Relaxed structures: SrSiO3

In SrSiO3, one Si atom in 6 (site 2 of 2) was replaced by Ga or Sb. All runs used one cell of 30 atoms, in which the atoms and the lattice relaxed.

Ga substituting for Si (site 2 of 2) in SrSiO3 (C2/c), 1 in 6, spin-polarized, relaxed in r2SCAN:
30
Lattice="6.2188 -3.6231 0.0051 6.2075 3.6035 0.0023 -4.0261 0.0024 10.1443" pbc="T T T"
Sr 5.115 -1.915 0.017
Sr 7.283 1.88 0.004
O 7.37 -0.668 0.803
O 5.103 3.137 1.12
O 2.958 -0.637 1.173
O 5.114 -1.07 2.55
Ga 6.832 -0.327 2.478
O 6.601 1.521 2.518
Si 5.214 2.401 2.538
Si 3.652 -0.315 2.584
O 3.913 1.338 2.563
O 3.004 -0.626 4.018
O 5.161 3.141 3.957
O 7.444 -0.695 4.12
Sr 5.285 -1.921 5.073
Sr 7.288 1.798 5.06
Sr 3.164 1.863 5.115
O 5.342 0.653 6.145
O 3.209 -3.125 6.205
O 0.957 0.64 6.269
Si 3.209 -2.391 7.617
O 1.88 -1.384 7.636
O 4.531 -1.367 7.614
Si 4.741 0.291 7.58
O 3.19 0.92 7.609
Si 1.651 0.269 7.653
O 3.225 -3.162 9.008
O 5.419 0.693 8.96
O 1.041 0.636 9.083
Sr -0.886 1.774 10.131

Ga substituting for Si (site 2 of 2) in SrSiO3 (C2/c), 1 in 6, spin-polarized, relaxed in PBEsol:
30
Lattice="6.1984 -3.5962 0.0013 6.1884 3.579 -0.0024 -4.0201 0.0004 10.1269" pbc="T T T"
Sr 5.113 -1.871 0.024
Sr 7.267 1.853 0.004
O 7.334 -0.667 0.781
O 5.096 3.118 1.094
O 2.939 -0.631 1.152
O 5.094 -1.103 2.536
Ga 6.83 -0.361 2.477
O 6.602 1.509 2.504
Si 5.207 2.386 2.525
Si 3.637 -0.329 2.575
O 3.89 1.336 2.554
O 2.988 -0.624 4.022
O 5.158 3.126 3.953
O 7.403 -0.684 4.141
Sr 5.28 -1.877 5.05
Sr 7.271 1.766 5.043
Sr 3.138 1.853 5.08
O 5.315 0.672 6.124
O 3.2 -3.114 6.178
O 0.944 0.629 6.229
Si 3.199 -2.385 7.601
O 1.853 -1.389 7.622
O 4.527 -1.36 7.601
Si 1.624 0.271 7.632
Si 4.718 0.306 7.567
O 3.163 0.939 7.598
O 3.217 -3.153 9.004
O 5.394 0.707 8.96
O 1.005 0.64 9.065
Sr -0.902 1.771 10.124

Sb substituting for Si (site 2 of 2) in SrSiO3 (C2/c), 1 in 6, spin-polarized, relaxed in r2SCAN:
30
Lattice="6.143 -3.5565 -0.003 6.1689 3.6012 -0.0052 -4.0011 -0.0178 10.394" pbc="T T T"
O 7.139 -0.542 0.586
O 2.959 -0.648 1.217
O 5.125 3.119 1.17
Sb 7.032 -0.469 2.535
O 5.15 -1.07 2.589
Si 3.645 -0.328 2.631
O 3.916 1.323 2.623
O 6.602 1.458 2.566
Si 5.207 2.383 2.592
O 5.185 3.123 4.011
O 3.014 -0.656 4.068
O 7.236 -0.566 4.461
Sr 5.162 -1.854 5.24
Sr 1.04 -1.729 5.256
Sr 3.149 1.852 5.286
O 5.252 0.736 6.347
O 3.165 -3.091 6.389
O 0.947 0.636 6.396
Si 3.156 -2.354 7.801
O 1.819 -1.358 7.817
O 4.468 -1.319 7.783
Si 1.583 0.297 7.819
Si 4.668 0.338 7.776
O 3.115 0.961 7.815
O 3.183 -3.103 9.204
O 0.928 0.67 9.219
O 5.34 0.71 9.17
Sr 1.011 -1.854 10.348
Sr -0.892 1.767 10.331
Sr 3.201 1.924 10.335

Sb substituting for Si (site 2 of 2) in SrSiO3 (C2/c), 1 in 6, spin-polarized, relaxed in PBEsol:
30
Lattice="6.1211 -3.543 -0.0058 6.149 3.5912 -0.0073 -3.9918 -0.0179 10.3549" pbc="T T T"
O 7.127 -0.547 0.57
O 5.108 3.119 1.145
O 2.941 -0.644 1.19
Sb 7.012 -0.472 2.527
O 5.122 -1.084 2.58
Si 3.617 -0.326 2.618
O 3.877 1.336 2.607
O 6.593 1.47 2.556
Si 5.185 2.389 2.578
O 5.162 3.122 4.01
O 2.991 -0.649 4.066
O 7.218 -0.567 4.461
Sr 5.139 -1.843 5.215
Sr 1.033 -1.721 5.232
Sr 3.142 1.843 5.267
O 3.158 -3.086 6.344
O 5.24 0.741 6.305
O 0.932 0.633 6.354
Si 4.658 0.344 7.745
Si 3.146 -2.355 7.768
O 1.796 -1.365 7.784
O 4.469 -1.322 7.75
Si 1.567 0.298 7.786
O 3.102 0.977 7.78
O 3.174 -3.101 9.181
O 0.92 0.667 9.2
O 5.324 0.715 9.15
Sr 1.007 -1.841 10.309
Sr -0.892 1.76 10.289
Sr 3.186 1.912 10.297

Sb substituting for Si (site 2 of 2) in SrSiO3 (C2/c), 1 in 6, spin-polarized, relaxed in HSE06:
30
Lattice="6.1559 -3.5658 -0.005 6.1797 3.607 -0.0046 -4.01 -0.0129 10.4081" pbc="T T T"
O 7.158 -0.548 0.602
O 2.974 -0.653 1.22
O 5.137 3.116 1.172
Sb 7.032 -0.461 2.541
O 5.161 -1.063 2.594
Si 3.654 -0.327 2.634
O 3.922 1.323 2.622
O 6.605 1.457 2.569
Si 5.211 2.382 2.593
O 5.19 3.123 4.009
O 3.023 -0.658 4.066
O 7.247 -0.567 4.462
Sr 5.179 -1.868 5.245
Sr 1.04 -1.733 5.263
Sr 3.15 1.868 5.301
O 3.179 -3.086 6.399
O 0.954 0.626 6.405
O 5.25 0.752 6.362
Si 3.167 -2.35 7.81
O 1.829 -1.36 7.83
O 4.475 -1.312 7.79
Si 1.586 0.292 7.829
Si 4.669 0.345 7.787
O 3.115 0.961 7.831
O 3.199 -3.104 9.209
O 0.92 0.666 9.222
O 5.344 0.716 9.179
Sr -0.894 1.773 10.336
Sr 3.215 1.936 10.35
Sr 1.011 -1.86 10.361
